Relaxed structures from a DFT study of Ag on Hf's site in HfO2 (Pca21)

They can include metastable forms and reference structures, such as a clean host or a free molecule. Learned potentials proposed many of the starting structures, and made any amorphous part.

A periodic cell (AgHf63O128, charge -1), relaxed in r2SCAN:
192
Lattice="0 10.0601 10.1175 0 10.0601 -10.1175 -10.4923 10.0601 0" pbc="T T T"
O -1.236 10.294 -8.918
O -3.846 14.897 -8.852
O -6.459 15.287 -8.853
O -1.914 12.94 -8.264
O -7.189 17.971 -8.29
Hf -0.171 8.928 -7.631
Hf -2.796 11.241 -7.606
Hf -5.427 13.92 -7.585
Hf -8.045 16.273 -7.58
O -1.393 10.263 -6.362
O -4.048 14.904 -6.323
O -6.67 15.266 -6.324
O -9.242 19.88 -6.337
O -0.697 7.897 -5.796
O -3.32 12.228 -5.773
O -5.947 12.913 -5.773
O -8.564 17.24 -5.755
O -3.336 17.265 -5.789
O -5.956 17.938 -5.785
O -0.701 12.978 -5.637
O -8.453 22.21 -5.569
Hf -2.428 8.896 -5.076
Hf -5.067 11.229 -5.062
Hf -10.323 16.272 -5.057
Hf -5.077 16.265 -5.053
Hf -7.699 18.942 -5.06
Hf -10.286 21.312 -5.096
Hf -7.702 13.903 -5.047
Hf -2.463 13.914 -5.027
O -1.194 5.207 -3.79
O -3.823 9.867 -3.807
O -6.45 10.231 -3.805
O -1.201 10.257 -3.827
O -9.075 14.892 -3.791
O -3.84 14.906 -3.788
O -6.455 15.267 -3.795
O -1.205 15.271 -3.781
O -9.09 19.916 -3.803
O -3.827 19.921 -3.801
O -6.456 20.306 -3.798
O -9.066 24.962 -3.771
O -1.91 7.884 -3.268
O -4.546 12.224 -3.251
O -1.902 17.903 -3.302
O -7.165 12.901 -3.24
O -1.951 12.932 -3.198
O -9.791 17.256 -3.245
O -4.546 17.263 -3.249
O -7.172 17.939 -3.248
O -9.811 22.269 -3.211
O -7.159 22.997 -3.196
Hf -0.155 3.821 -2.532
Hf -2.778 6.195 -2.525
Hf -5.4 8.884 -2.539
Hf -0.169 8.893 -2.548
Hf -8.062 11.171 -2.532
Hf -2.793 11.228 -2.531
Hf -5.431 13.903 -2.524
Hf -0.178 13.903 -2.522
Hf -8.05 16.26 -2.528
Hf -2.788 16.262 -2.532
Hf -5.431 18.946 -2.531
Hf -8.052 21.292 -2.545
O -1.545 20.144 -1.394
O -1.41 5.171 -1.261
O -4.013 9.854 -1.274
O -1.408 10.239 -1.286
O -6.59 10.278 -1.277
O -9.278 14.893 -1.262
O -4.048 14.889 -1.26
O -6.663 15.278 -1.269
O -1.421 15.269 -1.259
O -9.291 19.923 -1.278
O -4.102 19.942 -1.267
O -6.689 20.302 -1.27
O -9.289 24.94 -1.259
O -0.697 2.874 -0.697
O -3.322 7.192 -0.722
O -5.949 7.886 -0.74
O -0.712 7.864 -0.735
O -8.57 12.211 -0.709
O -3.336 12.225 -0.717
O -5.975 12.916 -0.707
O -0.709 12.912 -0.704
O -8.58 17.25 -0.716
O -3.336 17.26 -0.738
O -5.96 17.938 -0.72
O -0.693 17.92 -0.711
O -8.569 22.285 -0.714
O -3.321 22.279 -0.71
O -5.944 22.984 -0.706
O -8.533 27.254 -0.663
Hf -2.447 3.834 0.031
Hf -5.075 6.198 -0.006
Hf -7.688 8.902 -0.043
Hf -2.444 8.883 -0.008
Hf -5.072 11.22 -0.007
Hf -7.695 13.934 0.011
Hf -2.452 13.912 0.001
Hf -10.33 16.244 0.007
Hf -5.071 16.258 -0.005
Hf -7.705 18.936 -0.006
Hf -2.458 18.953 -0.027
Hf -10.313 21.289 -0.008
Hf -5.087 21.294 -0.001
Hf -7.7 23.976 0.001
Hf -10.308 26.319 0.01
Ag -10.235 11.366 0.152
O -9.103 9.945 1.223
O -1.207 10.243 1.24
O -9.077 19.927 1.244
O -1.23 5.242 1.268
O -3.832 9.873 1.252
O -6.455 10.241 1.254
O -9.095 14.869 1.282
O -3.827 14.908 1.264
O -6.462 15.276 1.259
O -1.208 15.283 1.272
O -3.837 19.931 1.254
O -6.455 20.298 1.258
O -9.076 24.956 1.278
O -4.548 7.205 1.798
O -1.926 7.891 1.807
O -4.545 12.234 1.812
O -7.165 12.924 1.817
O -1.921 12.917 1.813
O -9.785 17.251 1.804
O -4.533 17.263 1.8
O -7.163 17.939 1.815
O -1.911 17.98 1.815
O -9.789 22.288 1.806
O -4.538 22.296 1.813
O -7.16 22.974 1.805
O -9.787 27.341 1.818
O -9.761 12.234 2.365
Hf -2.799 6.202 2.529
Hf -5.425 8.89 2.527
Hf -0.173 8.882 2.513
Hf -2.796 11.229 2.527
Hf -5.411 13.92 2.538
Hf -0.17 13.914 2.534
Hf -8.048 16.257 2.543
Hf -2.784 16.277 2.532
Hf -5.412 18.944 2.526
Hf -8.043 21.288 2.518
Hf -0.193 3.877 2.613
Hf -8.02 11.257 2.588
O -1.43 5.229 3.816
O -4.031 9.87 3.782
O -6.631 10.243 3.803
O -1.407 10.241 3.764
O -9.272 14.906 3.835
O -4.029 14.91 3.79
O -6.651 15.282 3.791
O -1.416 15.281 3.796
O -9.278 19.929 3.754
O -4.025 19.934 3.781
O -6.654 20.307 3.782
O -9.296 24.965 3.798
O -0.695 7.882 4.317
O -3.318 12.228 4.338
O -5.928 12.924 4.34
O -0.7 12.918 4.336
O -8.571 17.264 4.338
O -3.32 17.271 4.333
O -5.936 17.945 4.333
O -8.57 22.294 4.316
Hf -7.686 18.942 5.048
Hf -10.316 21.277 5.036
Hf -2.435 8.88 5.056
Hf -5.063 11.227 5.06
Hf -7.673 13.922 5.102
Hf -2.439 13.911 5.064
Hf -10.319 16.279 5.099
Hf -5.06 16.264 5.061
O -9.075 19.949 6.249
O -1.196 10.245 6.279
O -3.813 14.903 6.322
O -6.432 15.272 6.323
O -4.547 12.231 6.861
O -1.908 12.906 6.865
O -9.777 17.262 6.887
O -4.523 17.255 6.869
O -7.147 17.937 6.855
O -9.775 22.276 6.855
Hf -0.168 8.912 7.624
Hf -2.79 11.216 7.586
Hf -5.404 13.91 7.6
Hf -8.038 16.273 7.612
O -9.086 19.722 8.715
O -4.03 14.9 8.854
O -6.65 15.269 8.851

A periodic cell (AgHf63O128, charge +1), relaxed in r2SCAN:
192
Lattice="0 10.0601 10.1175 0 10.0601 -10.1175 -10.4923 10.0601 0" pbc="T T T"
O -1.157 10.263 -8.907
O -9.057 19.959 -8.852
O -3.832 14.9 -8.847
O -6.455 15.288 -8.846
O -1.902 12.936 -8.268
O -7.187 17.978 -8.299
Hf -0.168 8.87 -7.573
Hf -2.801 11.258 -7.573
Hf -5.424 13.923 -7.573
Hf -8.042 16.26 -7.575
O -1.408 10.247 -6.349
O -4.042 14.907 -6.316
O -6.667 15.274 -6.317
O -9.25 19.921 -6.338
O -0.699 7.891 -5.773
O -3.329 12.234 -5.769
O -5.951 12.918 -5.766
O -8.576 17.258 -5.77
O -3.338 17.271 -5.782
O -5.955 17.941 -5.782
O -8.573 22.312 -5.794
O -0.709 12.931 -5.743
Hf -2.448 8.888 -5.054
Hf -10.32 21.291 -5.068
Hf -5.076 11.235 -5.049
Hf -7.697 13.911 -5.046
Hf -2.458 13.915 -5.033
Hf -10.321 16.261 -5.044
Hf -5.075 16.266 -5.045
Hf -7.693 18.934 -5.043
O -1.191 5.209 -3.771
O -3.831 9.869 -3.791
O -6.454 10.249 -3.788
O -1.207 10.248 -3.812
O -9.077 14.894 -3.784
O -3.834 14.902 -3.785
O -6.456 15.271 -3.789
O -1.204 15.265 -3.784
O -9.081 19.935 -3.804
O -3.826 19.927 -3.791
O -6.453 20.306 -3.787
O -9.069 24.967 -3.781
O -1.915 7.877 -3.253
O -1.906 17.916 -3.285
O -9.789 22.291 -3.263
O -7.165 22.975 -3.253
O -4.544 12.231 -3.24
O -7.172 12.914 -3.226
O -1.925 12.914 -3.233
O -9.781 17.26 -3.241
O -4.543 17.261 -3.242
O -7.167 17.943 -3.245
Hf -0.139 3.828 -2.525
Hf -2.78 6.187 -2.51
Hf -5.403 8.88 -2.53
Hf -0.175 8.884 -2.531
Hf -8.038 11.206 -2.53
Hf -2.797 11.231 -2.521
Hf -5.421 13.917 -2.525
Hf -0.171 13.907 -2.518
Hf -8.04 16.264 -2.52
Hf -2.793 16.262 -2.524
Hf -5.423 18.947 -2.518
Hf -8.045 21.292 -2.524
O -1.535 20.174 -1.362
O -4.032 9.863 -1.26
O -6.639 10.241 -1.266
O -1.417 10.236 -1.273
O -9.258 14.891 -1.252
O -4.044 14.892 -1.255
O -6.646 15.291 -1.259
O -1.42 15.267 -1.259
O -9.295 19.927 -1.266
O -4.094 19.942 -1.254
O -6.685 20.306 -1.258
O -9.286 24.961 -1.258
O -1.399 5.129 -1.237
O -3.316 7.184 -0.711
O -5.94 7.878 -0.718
O -0.715 7.855 -0.734
O -3.345 12.236 -0.716
O -5.997 12.904 -0.718
O -0.713 12.908 -0.715
O -8.575 17.254 -0.706
O -3.332 17.264 -0.731
O -5.959 17.946 -0.711
O -0.708 17.917 -0.718
O -8.58 22.299 -0.723
O -3.311 22.281 -0.705
O -5.951 22.977 -0.717
O -8.567 27.322 -0.716
O -0.631 2.851 -0.644
O -8.52 12.201 -0.644
Hf -2.455 3.819 0.048
Hf -5.067 6.186 -0.001
Hf -7.664 8.87 -0.02
Hf -2.447 8.881 0.005
Hf -5.065 11.228 0.006
Hf -2.452 13.917 0.011
Hf -7.674 13.978 0.034
Hf -10.315 16.257 0.012
Hf -5.062 16.275 0.002
Hf -7.697 18.943 0.011
Hf -2.457 18.952 -0.021
Hf -10.316 21.293 0.005
Hf -5.08 21.296 0.01
Hf -7.698 23.976 0.008
Hf -10.322 26.317 0.005
Ag -10.146 11.314 0.212
O -1.221 5.248 1.286
O -3.826 9.875 1.264
O -6.439 10.248 1.274
O -1.204 10.246 1.254
O -9.094 14.89 1.292
O -3.829 14.911 1.273
O -6.458 15.283 1.268
O -1.207 15.29 1.275
O -9.071 19.936 1.267
O -3.799 19.952 1.271
O -6.44 20.303 1.271
O -9.074 24.964 1.274
O -4.55 7.203 1.806
O -1.921 7.896 1.815
O -4.541 12.24 1.81
O -7.159 12.931 1.825
O -1.914 12.921 1.816
O -9.784 17.264 1.811
O -4.528 17.273 1.807
O -7.159 17.949 1.827
O -1.91 17.984 1.828
O -9.783 22.295 1.815
O -4.531 22.31 1.816
O -7.158 22.976 1.812
O -9.778 27.333 1.809
O -9.783 12.216 2.043
Hf -2.806 6.218 2.539
Hf -5.401 8.883 2.543
Hf -0.172 8.892 2.532
Hf -2.792 11.238 2.535
Hf -5.403 13.922 2.547
Hf -0.17 13.916 2.541
Hf -2.789 16.273 2.542
Hf -5.407 18.95 2.541
Hf -8.038 21.295 2.539
Hf -0.205 3.935 2.585
Hf -7.952 11.236 2.572
Hf -8.047 16.283 2.555
O -1.425 5.227 3.811
O -4.033 9.879 3.796
O -6.639 10.246 3.816
O -1.409 10.252 3.781
O -9.288 14.926 3.823
O -4.032 14.91 3.801
O -6.655 15.285 3.798
O -1.414 15.279 3.808
O -9.28 19.931 3.798
O -4.035 19.94 3.799
O -6.655 20.309 3.798
O -9.285 24.965 3.801
O -0.703 7.888 4.329
O -3.325 12.239 4.345
O -5.96 12.91 4.338
O -0.697 12.916 4.349
O -3.324 17.27 4.339
O -5.941 17.949 4.349
O -8.568 22.291 4.344
O -8.57 17.27 4.353
Hf -2.443 8.889 5.059
Hf -5.059 11.236 5.081
Hf -7.686 13.947 5.079
Hf -2.437 13.912 5.081
Hf -10.323 16.292 5.102
Hf -5.059 16.269 5.074
Hf -7.686 18.948 5.066
Hf -10.315 21.289 5.062
O -1.2 10.243 6.296
O -3.816 14.902 6.331
O -6.444 15.275 6.325
O -9.07 19.919 6.331
O -4.541 12.239 6.87
O -1.893 12.905 6.886
O -9.783 17.265 6.889
O -4.522 17.252 6.883
O -7.149 17.944 6.874
O -9.765 22.278 6.878
Hf -0.204 8.9 7.616
Hf -2.791 11.222 7.598
Hf -5.414 13.912 7.599
Hf -8.041 16.267 7.599
O -9.247 19.907 8.841
O -4.034 14.891 8.858
O -6.66 15.276 8.857

A periodic cell (AgHf63O128, charge -2, atomic moments summing to 1 μB), relaxed in r2SCAN:
192
Lattice="0 10.0601 10.1175 0 10.0601 -10.1175 -10.4923 10.0601 0" pbc="T T T"
O -1.299 10.233 -8.852
O -6.457 15.281 -8.854
O -3.849 14.907 -8.846
O -9.06 19.911 -8.815
O -1.919 12.94 -8.274
O -7.159 17.944 -8.284
Hf -0.169 8.933 -7.626
Hf -2.785 11.222 -7.615
Hf -5.418 13.92 -7.587
Hf -8.046 16.273 -7.578
O -1.394 10.269 -6.328
O -4.045 14.905 -6.32
O -6.665 15.27 -6.323
O -9.261 19.891 -6.297
O -0.7 7.895 -5.778
O -3.314 12.229 -5.766
O -5.941 12.914 -5.782
O -8.561 17.246 -5.754
O -3.334 17.268 -5.782
O -5.952 17.945 -5.769
O -0.701 12.977 -5.648
O -8.471 22.219 -5.577
Hf -2.428 8.895 -5.067
Hf -5.061 11.235 -5.061
Hf -10.321 16.272 -5.055
Hf -5.074 16.268 -5.052
Hf -7.702 18.947 -5.051
Hf -10.293 21.313 -5.078
Hf -7.692 13.908 -5.046
Hf -2.462 13.916 -5.03
O -1.203 5.213 -3.797
O -3.821 9.874 -3.803
O -6.443 10.233 -3.806
O -1.199 10.26 -3.805
O -9.061 14.912 -3.798
O -3.834 14.914 -3.785
O -6.448 15.281 -3.792
O -1.204 15.277 -3.778
O -9.085 19.923 -3.781
O -3.827 19.928 -3.796
O -6.456 20.313 -3.791
O -9.07 24.968 -3.769
O -1.915 7.896 -3.251
O -7.142 12.904 -3.265
O -1.903 17.912 -3.294
O -4.536 12.231 -3.249
O -1.943 12.937 -3.199
O -9.793 17.265 -3.243
O -4.545 17.27 -3.245
O -7.173 17.95 -3.238
O -9.81 22.278 -3.201
O -7.164 23.003 -3.195
Hf -0.173 3.831 -2.518
Hf -2.791 6.209 -2.53
Hf -5.409 8.893 -2.529
Hf -0.169 8.897 -2.533
Hf -8.062 11.204 -2.519
Hf -2.79 11.231 -2.528
Hf -5.423 13.91 -2.525
Hf -0.176 13.916 -2.516
Hf -8.049 16.263 -2.525
Hf -2.79 16.272 -2.522
Hf -5.429 18.949 -2.523
Hf -8.052 21.301 -2.533
O -1.554 20.147 -1.381
O -1.421 5.264 -1.267
O -4.016 9.866 -1.271
O -6.592 10.289 -1.269
O -1.409 10.252 -1.273
O -9.289 14.926 -1.271
O -4.041 14.898 -1.261
O -6.663 15.281 -1.268
O -1.421 15.275 -1.258
O -9.291 19.934 -1.266
O -4.107 19.95 -1.263
O -6.691 20.306 -1.265
O -9.288 24.948 -1.253
O -0.758 2.955 -0.763
O -8.512 12.281 -0.799
O -3.334 7.211 -0.721
O -5.952 7.89 -0.734
O -0.702 7.897 -0.711
O -3.321 12.226 -0.713
O -5.924 12.943 -0.701
O -0.705 12.921 -0.7
O -8.583 17.265 -0.714
O -3.339 17.261 -0.728
O -5.961 17.942 -0.713
O -0.693 17.924 -0.703
O -8.57 22.29 -0.704
O -3.336 22.285 -0.71
O -5.949 22.987 -0.708
O -8.537 27.26 -0.654
Hf -2.437 3.852 0.009
Hf -5.077 6.209 0.004
Hf -7.704 8.915 -0.019
Hf -2.447 8.889 -0.002
Hf -5.072 11.233 -0.003
Hf -7.7 13.919 0.002
Hf -2.453 13.916 0.004
Hf -10.336 16.254 0.002
Hf -5.072 16.261 0.002
Hf -7.705 18.942 0.001
Hf -2.458 18.955 0.002
Hf -10.318 21.296 -0.002
Hf -5.09 21.297 0.006
Hf -7.697 23.983 0.004
Hf -10.311 26.325 0.023
Ag -10.272 11.371 0.109
O -1.232 5.244 1.267
O -3.829 9.876 1.258
O -6.445 10.24 1.257
O -1.207 10.249 1.253
O -9.098 14.874 1.275
O -3.833 14.903 1.264
O -6.459 15.286 1.269
O -1.208 15.268 1.27
O -9.084 19.928 1.252
O -3.872 19.917 1.257
O -6.47 20.306 1.263
O -9.074 24.949 1.28
O -4.54 7.21 1.804
O -1.924 7.893 1.81
O -4.545 12.234 1.821
O -7.168 12.91 1.806
O -1.922 12.914 1.813
O -9.787 17.254 1.813
O -4.542 17.259 1.813
O -7.171 17.942 1.818
O -1.908 17.932 1.818
O -9.79 22.288 1.81
O -4.539 22.292 1.815
O -7.158 22.975 1.806
O -9.794 27.317 1.836
O -9.765 12.231 2.321
Hf -2.8 6.202 2.531
Hf -5.426 8.887 2.532
Hf -0.175 8.882 2.52
Hf -2.8 11.232 2.531
Hf -5.427 13.915 2.535
Hf -0.171 13.915 2.535
Hf -8.051 16.252 2.54
Hf -2.791 16.267 2.536
Hf -5.421 18.946 2.525
Hf -8.043 21.292 2.522
Hf -0.194 3.867 2.6
Hf -8.045 11.23 2.571
O -1.429 5.232 3.816
O -4.035 9.873 3.79
O -6.642 10.241 3.803
O -1.413 10.241 3.773
O -9.276 14.907 3.83
O -4.042 14.904 3.792
O -6.66 15.28 3.796
O -1.418 15.279 3.794
O -9.281 19.933 3.76
O -4.026 19.93 3.784
O -6.655 20.309 3.786
O -9.296 24.963 3.8
O -0.695 7.885 4.324
O -3.325 12.229 4.339
O -5.936 12.926 4.345
O -0.709 12.916 4.328
O -8.572 17.267 4.344
O -3.322 17.266 4.345
O -5.942 17.947 4.336
O -8.568 22.301 4.313
Hf -10.315 21.287 5.042
Hf -2.436 8.882 5.065
Hf -5.07 11.231 5.062
Hf -7.684 13.921 5.099
Hf -2.446 13.913 5.062
Hf -10.318 16.279 5.096
Hf -5.069 16.266 5.062
Hf -7.692 18.95 5.058
O -1.195 10.252 6.288
O -3.823 14.907 6.322
O -6.439 15.278 6.327
O -9.08 19.956 6.257
O -1.923 12.908 6.846
O -9.776 22.302 6.829
O -4.556 12.236 6.863
O -9.781 17.267 6.891
O -4.538 17.266 6.867
O -7.157 17.943 6.862
Hf -0.164 8.922 7.637
Hf -2.795 11.224 7.597
Hf -5.409 13.918 7.601
Hf -8.044 16.28 7.619
O -9.092 19.74 8.732
O -4.034 14.91 8.854
O -6.651 15.277 8.854

A periodic cell (AgHf63O128, atomic moments summing to 0.9 μB), relaxed in r2SCAN:
192
Lattice="0 10.0601 10.1175 0 10.0601 -10.1175 -10.4923 10.0601 0" pbc="T T T"
O -1.206 10.293 -8.898
O -9.088 19.992 -8.871
O -3.842 14.905 -8.846
O -6.459 15.29 -8.848
O -1.907 12.947 -8.263
O -7.191 17.98 -8.288
Hf -0.171 8.904 -7.598
Hf -2.801 11.255 -7.586
Hf -5.428 13.926 -7.575
Hf -8.045 16.273 -7.576
O -1.403 10.261 -6.347
O -4.047 14.909 -6.316
O -6.671 15.273 -6.317
O -9.249 19.907 -6.331
O -0.698 7.899 -5.781
O -3.327 12.236 -5.768
O -5.951 12.919 -5.767
O -8.571 17.251 -5.757
O -3.34 17.273 -5.781
O -5.955 17.942 -5.779
O -0.707 12.956 -5.702
O -8.537 22.282 -5.726
Hf -2.441 8.894 -5.062
Hf -5.074 11.236 -5.052
Hf -10.311 21.301 -5.075
Hf -7.701 13.908 -5.041
Hf -2.462 13.917 -5.028
Hf -10.324 16.269 -5.049
Hf -5.078 16.267 -5.044
Hf -7.697 18.937 -5.046
O -1.195 5.211 -3.777
O -3.828 9.872 -3.797
O -6.455 10.243 -3.794
O -1.204 10.254 -3.813
O -9.079 14.897 -3.784
O -3.836 14.908 -3.784
O -6.457 15.272 -3.788
O -1.204 15.27 -3.781
O -9.082 19.934 -3.801
O -3.827 19.927 -3.793
O -6.454 20.308 -3.788
O -9.067 24.972 -3.774
O -1.915 7.883 -3.257
O -1.902 17.914 -3.288
O -4.545 12.231 -3.242
O -7.173 12.908 -3.226
O -1.934 12.924 -3.219
O -9.786 17.262 -3.241
O -4.545 17.265 -3.243
O -7.17 17.945 -3.242
O -9.795 22.287 -3.244
O -7.164 22.981 -3.239
Hf -0.149 3.828 -2.522
Hf -2.783 6.195 -2.516
Hf -5.405 8.887 -2.531
Hf -0.174 8.891 -2.535
Hf -8.059 11.181 -2.522
Hf -2.795 11.232 -2.523
Hf -5.43 13.911 -2.52
Hf -0.174 13.909 -2.518
Hf -8.045 16.264 -2.521
Hf -2.791 16.268 -2.524
Hf -5.425 18.948 -2.52
Hf -8.047 21.295 -2.527
O -1.528 20.173 -1.366
O -4.021 9.862 -1.265
O -1.413 10.242 -1.275
O -6.606 10.271 -1.264
O -9.271 14.898 -1.255
O -4.047 14.895 -1.255
O -6.658 15.288 -1.26
O -1.421 15.272 -1.257
O -9.293 19.929 -1.269
O -4.092 19.945 -1.258
O -6.685 20.306 -1.26
O -9.289 24.949 -1.256
O -1.41 5.162 -1.247
O -0.675 2.88 -0.657
O -3.323 7.192 -0.713
O -5.949 7.885 -0.729
O -0.715 7.866 -0.731
O -8.569 12.21 -0.669
O -3.341 12.235 -0.716
O -5.986 12.915 -0.708
O -0.714 12.914 -0.71
O -8.58 17.257 -0.708
O -3.335 17.267 -0.729
O -5.96 17.945 -0.712
O -0.699 17.925 -0.707
O -8.576 22.295 -0.717
O -3.319 22.285 -0.705
O -5.952 22.979 -0.715
O -8.543 27.273 -0.674
Hf -2.46 3.835 0.039
Hf -5.076 6.196 -0.003
Hf -7.686 8.89 -0.037
Hf -2.449 8.886 0.001
Hf -5.069 11.229 0.002
Hf -2.454 13.918 0.009
Hf -7.688 13.952 0.023
Hf -10.324 16.258 0.008
Hf -5.068 16.269 0.002
Hf -7.7 18.943 0.006
Hf -2.455 18.956 -0.02
Hf -10.318 21.296 0.001
Hf -5.083 21.297 0.007
Hf -7.701 23.98 0.008
Hf -10.314 26.321 0.011
Ag -10.217 11.361 0.203
O -1.233 5.258 1.282
O -3.832 9.877 1.261
O -6.451 10.247 1.269
O -1.208 10.25 1.251
O -9.103 14.881 1.289
O -3.831 14.912 1.271
O -6.465 15.281 1.266
O -1.21 15.29 1.276
O -9.076 19.936 1.255
O -3.82 19.945 1.266
O -6.449 20.305 1.267
O -9.077 24.963 1.279
O -4.553 7.207 1.804
O -1.928 7.899 1.815
O -4.546 12.24 1.815
O -7.167 12.925 1.821
O -1.92 12.922 1.816
O -9.787 17.262 1.809
O -4.534 17.27 1.807
O -7.164 17.948 1.823
O -1.914 17.988 1.825
O -9.788 22.296 1.811
O -4.535 22.309 1.815
O -7.159 22.978 1.809
O -9.786 27.341 1.819
O -9.774 12.227 2.207
Hf -2.812 6.221 2.538
Hf -5.415 8.885 2.538
Hf -0.175 8.891 2.525
Hf -2.798 11.237 2.534
Hf -5.412 13.923 2.544
Hf -0.172 13.919 2.541
Hf -8.051 16.275 2.549
Hf -2.789 16.279 2.538
Hf -5.411 18.951 2.535
Hf -8.042 21.296 2.53
Hf -0.216 3.94 2.599
Hf -7.97 11.229 2.572
O -1.432 5.236 3.816
O -4.035 9.879 3.793
O -6.636 10.246 3.815
O -1.411 10.25 3.776
O -9.289 14.927 3.829
O -4.035 14.913 3.797
O -6.66 15.286 3.797
O -1.419 15.284 3.805
O -9.282 19.935 3.772
O -4.032 19.941 3.792
O -6.656 20.313 3.792
O -9.294 24.968 3.802
O -0.7 7.889 4.325
O -3.324 12.238 4.344
O -5.95 12.918 4.341
O -0.702 12.922 4.345
O -8.572 17.272 4.348
O -3.323 17.273 4.339
O -5.94 17.951 4.342
O -8.572 22.297 4.33
Hf -10.317 21.286 5.05
Hf -2.438 8.887 5.065
Hf -5.062 11.237 5.076
Hf -7.685 13.943 5.087
Hf -2.44 13.914 5.076
Hf -10.321 16.296 5.109
Hf -5.062 16.271 5.07
Hf -7.688 18.951 5.058
O -1.199 10.249 6.294
O -3.818 14.906 6.329
O -6.441 15.277 6.326
O -9.077 19.946 6.277
O -4.543 12.237 6.869
O -1.904 12.91 6.883
O -9.779 17.27 6.894
O -4.526 17.258 6.877
O -7.152 17.945 6.868
O -9.775 22.28 6.872
Hf -0.174 8.917 7.63
Hf -2.789 11.22 7.595
Hf -5.412 13.913 7.599
Hf -8.04 16.274 7.613
O -9.133 19.78 8.764
O -4.037 14.898 8.858
O -6.655 15.271 8.855

A periodic cell (AgHf31O64, charge +1), relaxed in HSE06:
96
Lattice="10.4923 0 0 5.2462 -10.0601 0 5.2462 0 -10.1175" pbc="T T T"
Hf 18.507 -6.243 -10.071
Hf 13.301 -6.136 -10.083
Ag 10.867 -8.818 -9.902
O 14.541 -9.871 -8.859
O 19.854 -9.835 -8.941
O 11.934 -0.154 -8.855
O 6.674 -0.132 -8.864
O 11.871 -5.22 -8.826
O 17.133 -5.217 -8.847
O 9.249 -4.794 -8.836
O 14.5 -4.814 -8.845
O 16.439 -7.866 -8.313
O 8.568 -7.161 -8.266
O 13.812 -7.175 -8.293
O 5.949 -2.838 -8.324
O 11.193 -2.846 -8.333
O 8.541 -2.122 -8.3
O 13.809 -2.113 -8.282
O 11.172 -7.894 -8.166
Hf 18.184 -8.85 -7.579
Hf 15.564 -6.187 -7.567
Hf 7.677 -3.836 -7.581
Hf 12.929 -3.823 -7.563
Hf 5.065 -1.179 -7.581
Hf 10.339 -1.168 -7.587
Hf 13.028 -8.871 -7.541
Hf 10.274 -6.11 -7.539
O 9.088 -9.86 -6.363
O 6.487 -0.187 -6.355
O 14.352 -9.864 -6.326
O 6.448 -5.211 -6.314
O 11.691 -5.181 -6.301
O 9.062 -4.828 -6.311
O 14.315 -4.829 -6.31
O 11.708 -0.178 -6.32
O 7.155 -7.889 -5.776
O 12.395 -7.868 -5.804
O 9.772 -7.183 -5.756
O 15.02 -7.204 -5.779
O 7.145 -2.862 -5.779
O 12.392 -2.841 -5.778
O 4.535 -2.154 -5.777
O 9.781 -2.168 -5.805
Hf 10.655 -8.882 -5.075
Hf 8.034 -1.18 -5.067
Hf 13.277 -1.164 -5.064
Hf 15.904 -8.888 -5.048
Hf 8.025 -6.207 -5.038
Hf 13.284 -6.189 -5.034
Hf 5.401 -3.849 -5.043
Hf 10.649 -3.829 -5.013
O 9.25 -9.86 -3.815
O 14.506 -9.875 -3.831
O 6.633 -5.23 -3.784
O 11.9 -5.219 -3.783
O 9.267 -4.863 -3.789
O 14.521 -4.849 -3.774
O 6.628 -0.203 -3.813
O 11.885 -0.21 -3.776
O 11.171 -7.891 -3.276
O 3.315 -2.181 -3.263
O 8.576 -2.21 -3.303
O 5.956 -7.904 -3.245
O 8.536 -7.199 -3.214
O 13.828 -7.214 -3.24
O 5.943 -2.871 -3.241
O 11.191 -2.872 -3.219
Hf 7.68 -8.91 -2.54
Hf 12.925 -8.906 -2.538
Hf 5.091 -6.235 -2.529
Hf 10.313 -6.215 -2.528
Hf 7.693 -3.862 -2.531
Hf 12.939 -3.872 -2.517
Hf 5.056 -1.179 -2.55
Hf 10.26 -1.16 -2.507
O 14.156 -10.03 -1.387
O 9.043 -9.898 -1.278
O 6.476 -5.251 -1.253
O 11.696 -5.234 -1.257
O 9.089 -4.831 -1.26
O 6.373 -0.188 -1.262
O 3.841 -4.955 -1.239
O 1.155 -0.145 -1.247
O 12.394 -7.892 -0.726
O 9.726 -7.214 -0.725
O 1.916 -2.867 -0.724
O 7.147 -2.875 -0.73
O 4.511 -2.214 -0.743
O 9.771 -2.197 -0.719
O 7.197 -7.932 -0.613
O 4.615 -7.279 -0.641
Hf 10.65 -8.882 -0.001
Hf 5.415 -3.876 -0.006
Hf 10.659 -3.857 -0.013
Hf 2.811 -1.2 -0.018
Hf 8.016 -1.178 -0.031
